Relaxed structures: LaAs

The crystal structure of LaAs was changed from rocksalt to NiAs type, wurtzite or zinc blende. The composition was held, and the atoms and the lattice relaxed within each structure's symmetry.

LaAs (P63/mmc), started as NiAs type, relaxed in PBEsol (VASP):
{"group": "P6_3/mmc", "cell": {"a": 4.258, "c": 7.506}, "sites": [["As", "2c", "1/3", "2/3", 0.25], ["La", "2a", 0, 0, 0]]}

LaAs (P63/mmc), started as wurtzite, relaxed in PBEsol (VASP):
{"group": "P6_3/mmc", "cell": {"a": 5.147, "c": 6.073}, "sites": [["As", "2c", "1/3", "2/3", 0.25], ["La", "2d", "1/3", "2/3", 0.75]]}

LaAs (F-43m), relaxed in PBEsol (VASP):
{"group": "F-43m", "cell": {"a": 6.721}, "sites": [["As", "4d", 0.25, 0.25, 0.75], ["La", "4a", 0, 0, 0]]}
